Relaxed structures: InScO3

In InScO3, a fraction x of the Sc atoms was replaced by Al. Every composition used one cell of 10 atoms with 2 of these sites, and the atoms and the lattice relaxed.

In2ScAlO6 (Cm), unstable to distortion according to a learned potential, relaxed in PBE (VASP):
{"group": "Cm", "cell": {"a": 11.723, "b": 3.182, "c": 6.779, "beta": 105.12}, "sites": [["Al", "2a", 0.1549, 0.5, 0.3442], ["In", "2a", 0.1336, 0, 0.8325], ["In", "2a", 0.3764, 0.5, 0.1789], ["O", "2a", 0.0163, 0.5, 0.7793], ["O", "2a", 0.1545, 0, 0.5132], ["O", "2a", 0.2025, 0, 0.1579], ["O", "2a", 0.2934, 0.5, 0.8534], ["O", "2a", 0.3272, 0.5, 0.4607], ["O", "2a", 0.4961, 0, 0.2179], ["Sc", "2a", 0.3451, 0, 0.662]]}
